Relaxed structures: YB2

In YB2, every Y atom was replaced by Sc, Mn or Lu. Each began in the structure of YB2, and the atoms and the lattice relaxed within its symmetry.

YB2 (P6/mmm), relaxed in PBE+rVV10L (VASP):
{"group": "P6/mmm", "cell": {"a": 3.29, "c": 3.847}, "sites": [["B", "2d", "1/3", "2/3", 0.5], ["Y", "1a", 0, 0, 0]]}

LuB2 (P6/mmm), relaxed in PBE+rVV10L (VASP):
{"group": "P6/mmm", "cell": {"a": 3.232, "c": 3.688}, "sites": [["B", "2d", "1/3", "2/3", 0.5], ["Lu", "1a", 0, 0, 0]]}

ScB2 (P6/mmm), held on the lattice of YB2, relaxed in r2SCAN (VASP):
{"group": "P6/mmm", "cell": {"a": 3.3, "c": 3.863}, "sites": [["B", "2d", "1/3", "2/3", 0.5], ["Sc", "1a", 0, 0, 0]]}
